Relaxed structures: TiPdNiGa

Films of TiPdNiGa with (110) faces were cut to different thicknesses. Each has the bulk's composition, and bare surfaces. The in-plane lattice was held at the bulk's, and all atoms relaxed.

The (110) surface of TiPdNiGa (F-43m), 4.2 Å film, relaxed in r2SCAN (VASP):
8
Lattice="6.0416 0 0 0 4.2721 0 0 0 15.1242" pbc="T T F"
Pd 1.48 0 6.387
Ga 5.953 2.136 6.528
Ti 3.085 2.136 6.647
Ni 4.587 0 6.698
Ni 1.566 2.136 8.426
Ti 0.064 0 8.477
Ga 2.932 0 8.596
Pd 4.5 2.136 8.737

The (110) surface of TiPdNiGa (F-43m), 4.2 Å film, relaxed in PBEsol (GPAW):
8
Lattice="6.015 0 0 0 4.2532 0 0 0 15.1242" pbc="T T F"
Pd 1.471 0 6.414
Ga 5.937 2.127 6.508
Ti 3.064 2.127 6.636
Ni 4.565 0 6.7
Ni 1.557 2.127 8.425
Ti 0.057 0 8.488
Ga 2.93 0 8.616
Pd 4.479 2.127 8.71

The (110) surface of TiPdNiGa (F-43m), 6.4 Å film, relaxed in r2SCAN (VASP):
12
Lattice="6.0416 0 0 0 4.2721 0 0 0 17.2485" pbc="T T F"
Pd 1.496 0 6.515
Ti 3.033 2.136 6.479
Ga 6.007 2.136 6.514
Ni 4.557 0 6.709
Ti 0.039 0 8.624
Ga 2.973 0 8.624
Ni 1.632 2.136 8.624
Pd 4.441 2.136 8.624
Ni 4.557 0 10.539
Pd 1.496 0 10.733
Ga 6.007 2.136 10.734
Ti 3.033 2.136 10.77

The (110) surface of TiPdNiGa (F-43m), 6.4 Å film, relaxed in PBEsol (GPAW):
12
Lattice="6.015 0 0 0 4.2532 0 0 0 17.2485" pbc="T T F"
Pd 1.487 0 6.525
Ti 3.02 2.127 6.487
Ga 5.985 2.127 6.518
Ni 4.539 0 6.71
Ti 0.033 0 8.624
Ga 2.96 0 8.624
Ni 1.621 2.127 8.624
Pd 4.42 2.127 8.624
Ni 4.539 0 10.539
Pd 1.487 0 10.723
Ga 5.985 2.127 10.731
Ti 3.02 2.127 10.762

The (110) surface of TiPdNiGa (F-43m), 8.5 Å film, relaxed in r2SCAN (VASP):
16
Lattice="6.0416 0 0 0 4.2721 0 0 0 19.3727" pbc="T T F"
Pd 1.504 0 6.51
Ti 3.043 2.136 6.468
Ga 6.001 2.136 6.494
Ni 4.534 0 6.695
Ti 0.015 0 8.588
Ga 2.995 0 8.638
Ni 1.604 2.136 8.56
Pd 4.47 2.136 8.63
Pd 1.449 0 10.742
Ga 6.016 2.136 10.734
Ni 4.625 0 10.812
Ti 3.036 2.136 10.785
Ni 1.514 2.136 12.678
Ti 0.022 0 12.905
Ga 2.98 0 12.879
Pd 4.525 2.136 12.863

The (110) surface of TiPdNiGa (F-43m), 8.5 Å film, relaxed in PBEsol (GPAW):
16
Lattice="6.015 0 0 0 4.2532 0 0 0 19.3727" pbc="T T F"
Pd 1.499 0 6.53
Ti 3.029 2.127 6.475
Ga 5.98 2.127 6.496
Ni 4.515 0 6.703
Ti 0.012 0 8.595
Ni 1.593 2.127 8.562
Pd 4.448 2.127 8.622
Ga 2.983 0 8.655
Ga 5.99 2.127 10.718
Pd 1.441 0 10.751
Ni 4.601 0 10.81
Ti 3.02 2.127 10.777
Ni 1.507 2.127 12.67
Pd 4.506 2.127 12.843
Ti 0.022 0 12.897
Ga 2.973 0 12.877
